Relaxed structures: Ta3WCo2

Biaxial strain was applied to Ta3WCo2 in the (001) plane. Positive strain is tensile. Indices refer to the conventional cell of the ordered crystal (Fmm2). On the tetragonal axes of the simpler crystal in which Ta and W aren't told apart, (001) is of the type {110}. The atoms and the rest of the lattice relaxed, so that the only stress is the imposed one.

Ta3WCo2 (Fmm2), relaxed in PBEsol (our DFT code):
{"group": "Fmm2", "cell": {"a": 4.863, "b": 8.559, "c": 8.489}, "sites": [["Co", "8b", 0.25, 0.25, 0.2494], ["Ta", "4a", 0, 0, 0.8406], ["Ta", "8c", 0, 0.1606, 0.4998], ["W", "4a", 0, 0, 0.161]]}

Ta3WCo2 (Fmm2), relaxed in optB86b-vdW (VASP):
{"group": "Fmm2", "cell": {"a": 4.886, "b": 8.601, "c": 8.52}, "sites": [["Co", "8b", 0.25, 0.25, 0.2494], ["Ta", "4a", 0, 0, 0.8409], ["Ta", "8c", 0, 0.1604, 0.4997], ["W", "4a", 0, 0, 0.1609]]}

Ta3WCo2 (Fmm2), relaxed in r2SCAN+rVV10 (our DFT code):
{"group": "Fmm2", "cell": {"a": 4.888, "b": 8.575, "c": 8.483}, "sites": [["Co", "8b", 0.25, 0.25, 0.2494], ["Ta", "4a", 0, 0, 0.8405], ["Ta", "8c", 0, 0.1609, 0.4996], ["W", "4a", 0, 0, 0.1616]]}

Ta3WCo2 (Fmm2), relaxed in OFR2 (VASP):
{"group": "Fmm2", "cell": {"a": 4.873, "b": 8.569, "c": 8.482}, "sites": [["Co", "8b", 0.25, 0.25, 0.2494], ["Ta", "4a", 0, 0, 0.8406], ["Ta", "8c", 0, 0.1608, 0.4997], ["W", "4a", 0, 0, 0.1613]]}

Ta3WCo2 (Fmm2), relaxed in HSE06 (our DFT code):
{"group": "Fmm2", "cell": {"a": 4.931, "b": 8.615, "c": 8.399}, "sites": [["Co", "8b", 0.25, 0.25, 0.2492], ["Ta", "4a", 0, 0, 0.8402], ["Ta", "8c", 0, 0.1613, 0.4989], ["W", "4a", 0, 0, 0.1635]]}

Ta3WCo2 (Fmm2), -1.5% biaxial strain in the (001) plane, relaxed in r2SCAN (our DFT code):
{"group": "Fmm2", "cell": {"a": 4.829, "b": 8.473, "c": 8.64}, "sites": [["Co", "8b", 0.25, 0.25, 0.2505], ["Ta", "4a", 0, 0, 0.1593], ["Ta", "8c", 0, 0.1613, 0.4999], ["W", "4a", 0, 0, 0.84]]}

Ta3WCo2 (Fmm2), -1.5% biaxial strain in the (001) plane, relaxed in PBEsol (our DFT code):
{"group": "Fmm2", "cell": {"a": 4.791, "b": 8.43, "c": 8.628}, "sites": [["Co", "8b", 0.25, 0.25, 0.2504], ["Ta", "4a", 0, 0, 0.159], ["Ta", "8c", 0, 0.161, 0.4997], ["W", "4a", 0, 0, 0.8407]]}

Ta3WCo2 (Fmm2), -1.5% biaxial strain in the (001) plane, relaxed in r2SCAN+rVV10 (our DFT code):
{"group": "Fmm2", "cell": {"a": 4.814, "b": 8.447, "c": 8.621}, "sites": [["Co", "8b", 0.25, 0.25, 0.2504], ["Ta", "4a", 0, 0, 0.1592], ["Ta", "8c", 0, 0.1612, 0.4999], ["W", "4a", 0, 0, 0.8401]]}

Ta3WCo2 (Fmm2), -1.5% biaxial strain in the (001) plane, relaxed in HSE06 (our DFT code):
{"group": "Fmm2", "cell": {"a": 4.856, "b": 8.486, "c": 8.543}, "sites": [["Co", "8b", 0.25, 0.25, 0.2505], ["Ta", "4a", 0, 0, 0.1596], ["Ta", "8c", 0, 0.1616, 0.5004], ["W", "4a", 0, 0, 0.8386]]}

Ta3WCo2 (Fmm2), -0.75% biaxial strain in the (001) plane, relaxed in r2SCAN (our DFT code):
{"group": "Fmm2", "cell": {"a": 4.866, "b": 8.537, "c": 8.57}, "sites": [["Co", "8b", 0.25, 0.25, 0.2505], ["Ta", "4a", 0, 0, 0.1593], ["Ta", "8c", 0, 0.1612, 0.5002], ["W", "4a", 0, 0, 0.8391]]}

Ta3WCo2 (Fmm2), -0.75% biaxial strain in the (001) plane, relaxed in PBEsol (our DFT code):
{"group": "Fmm2", "cell": {"a": 4.827, "b": 8.494, "c": 8.558}, "sites": [["Co", "8b", 0.25, 0.25, 0.2505], ["Ta", "4a", 0, 0, 0.1592], ["Ta", "8c", 0, 0.1608, 0.5], ["W", "4a", 0, 0, 0.8398]]}

Ta3WCo2 (Fmm2), -0.75% biaxial strain in the (001) plane, relaxed in r2SCAN+rVV10 (our DFT code):
{"group": "Fmm2", "cell": {"a": 4.851, "b": 8.512, "c": 8.552}, "sites": [["Co", "8b", 0.25, 0.25, 0.2505], ["Ta", "4a", 0, 0, 0.1593], ["Ta", "8c", 0, 0.1611, 0.5002], ["W", "4a", 0, 0, 0.8393]]}

Ta3WCo2 (Fmm2), -0.75% biaxial strain in the (001) plane, relaxed in HSE06 (our DFT code):
{"group": "Fmm2", "cell": {"a": 4.893, "b": 8.55, "c": 8.471}, "sites": [["Co", "8b", 0.25, 0.25, 0.2493], ["Ta", "4a", 0, 0, 0.8404], ["Ta", "8c", 0, 0.1615, 0.4992], ["W", "4a", 0, 0, 0.1625]]}

Ta3WCo2 (Fmm2), +0.75% biaxial strain in the (001) plane, relaxed in r2SCAN (our DFT code):
{"group": "Fmm2", "cell": {"a": 4.94, "b": 8.667, "c": 8.435}, "sites": [["Co", "8b", 0.25, 0.25, 0.2493], ["Ta", "4a", 0, 0, 0.8404], ["Ta", "8c", 0, 0.1608, 0.4993], ["W", "4a", 0, 0, 0.1625]]}

Ta3WCo2 (Fmm2), +0.75% biaxial strain in the (001) plane, relaxed in PBEsol (our DFT code):
{"group": "Fmm2", "cell": {"a": 4.9, "b": 8.623, "c": 8.423}, "sites": [["Co", "8b", 0.25, 0.25, 0.2493], ["Ta", "4a", 0, 0, 0.8404], ["Ta", "8c", 0, 0.1604, 0.4996], ["W", "4a", 0, 0, 0.1618]]}

Ta3WCo2 (Fmm2), +0.75% biaxial strain in the (001) plane, relaxed in r2SCAN+rVV10 (our DFT code):
{"group": "Fmm2", "cell": {"a": 4.924, "b": 8.64, "c": 8.418}, "sites": [["Co", "8b", 0.25, 0.25, 0.2493], ["Ta", "4a", 0, 0, 0.8404], ["Ta", "8c", 0, 0.1607, 0.4994], ["W", "4a", 0, 0, 0.1624]]}

Ta3WCo2 (Fmm2), +0.75% biaxial strain in the (001) plane, relaxed in HSE06 (our DFT code):
{"group": "Fmm2", "cell": {"a": 4.967, "b": 8.68, "c": 8.332}, "sites": [["Co", "8b", 0.25, 0.25, 0.2491], ["Ta", "4a", 0, 0, 0.84], ["Ta", "8c", 0, 0.1611, 0.4987], ["W", "4a", 0, 0, 0.1643]]}

Ta3WCo2 (Fmm2), +1.5% biaxial strain in the (001) plane, relaxed in r2SCAN (our DFT code):
{"group": "Fmm2", "cell": {"a": 4.976, "b": 8.731, "c": 8.372}, "sites": [["Co", "8b", 0.25, 0.25, 0.2492], ["Ta", "4a", 0, 0, 0.8402], ["Ta", "8c", 0, 0.1606, 0.4991], ["W", "4a", 0, 0, 0.1632]]}

Ta3WCo2 (Fmm2), +1.5% biaxial strain in the (001) plane, relaxed in PBEsol (our DFT code):
{"group": "Fmm2", "cell": {"a": 4.936, "b": 8.687, "c": 8.36}, "sites": [["Co", "8b", 0.25, 0.25, 0.2493], ["Ta", "4a", 0, 0, 0.8401], ["Ta", "8c", 0, 0.1602, 0.4994], ["W", "4a", 0, 0, 0.1627]]}

Ta3WCo2 (Fmm2), +1.5% biaxial strain in the (001) plane, relaxed in optB86b-vdW (VASP):
{"group": "Fmm2", "cell": {"a": 4.959, "b": 8.73, "c": 8.389}, "sites": [["Co", "8b", 0.25, 0.25, 0.2492], ["Ta", "4a", 0, 0, 0.8403], ["Ta", "8c", 0, 0.16, 0.4993], ["W", "4a", 0, 0, 0.1626]]}

Ta3WCo2 (Fmm2), +1.5% biaxial strain in the (001) plane, relaxed in r2SCAN+rVV10 (our DFT code):
{"group": "Fmm2", "cell": {"a": 4.961, "b": 8.704, "c": 8.355}, "sites": [["Co", "8b", 0.25, 0.25, 0.2492], ["Ta", "4a", 0, 0, 0.8402], ["Ta", "8c", 0, 0.1606, 0.4992], ["W", "4a", 0, 0, 0.1631]]}

Ta3WCo2 (Fmm2), +1.5% biaxial strain in the (001) plane, relaxed in OFR2 (VASP):
{"group": "Fmm2", "cell": {"a": 4.946, "b": 8.699, "c": 8.352}, "sites": [["Co", "8b", 0.25, 0.25, 0.2492], ["Ta", "4a", 0, 0, 0.8402], ["Ta", "8c", 0, 0.1604, 0.4992], ["W", "4a", 0, 0, 0.1629]]}

Ta3WCo2 (Fmm2), +1.5% biaxial strain in the (001) plane, relaxed in HSE06 (our DFT code):
{"group": "Fmm2", "cell": {"a": 5.004, "b": 8.744, "c": 8.269}, "sites": [["Co", "8b", 0.25, 0.25, 0.2491], ["Ta", "4a", 0, 0, 0.8398], ["Ta", "8c", 0, 0.161, 0.4985], ["W", "4a", 0, 0, 0.165]]}

Ta3WCo2 (Fmm2), +1.5% biaxial strain in the (001) plane, other dimensions held, relaxed in r2SCAN (our DFT code):
{"group": "Fmm2", "cell": {"a": 4.976, "b": 8.731, "c": 8.5}, "sites": [["Co", "8b", 0.25, 0.25, 0.2493], ["Ta", "4a", 0, 0, 0.8404], ["Ta", "8c", 0, 0.1611, 0.4992], ["W", "4a", 0, 0, 0.1628]]}

Ta3WCo2 (Fmm2), +1.5% biaxial strain in the (001) plane, other dimensions held, relaxed in PBEsol (our DFT code):
{"group": "Fmm2", "cell": {"a": 4.936, "b": 8.687, "c": 8.489}, "sites": [["Co", "8b", 0.25, 0.25, 0.2493], ["Ta", "4a", 0, 0, 0.8403], ["Ta", "8c", 0, 0.1607, 0.4995], ["W", "4a", 0, 0, 0.1621]]}

Ta3WCo2 (Fmm2), +1.5% biaxial strain in the (001) plane, other dimensions held, relaxed in r2SCAN+rVV10 (our DFT code):
{"group": "Fmm2", "cell": {"a": 4.961, "b": 8.704, "c": 8.484}, "sites": [["Co", "8b", 0.25, 0.25, 0.2493], ["Ta", "4a", 0, 0, 0.8403], ["Ta", "8c", 0, 0.161, 0.4993], ["W", "4a", 0, 0, 0.1626]]}

Ta3WCo2 (Fmm2), +1.5% biaxial strain in the (001) plane, other dimensions held, relaxed in HSE06 (our DFT code):
{"group": "Fmm2", "cell": {"a": 5.004, "b": 8.744, "c": 8.4}, "sites": [["Co", "8b", 0.25, 0.25, 0.2491], ["Ta", "4a", 0, 0, 0.8401], ["Ta", "8c", 0, 0.1615, 0.4985], ["W", "4a", 0, 0, 0.1646]]}
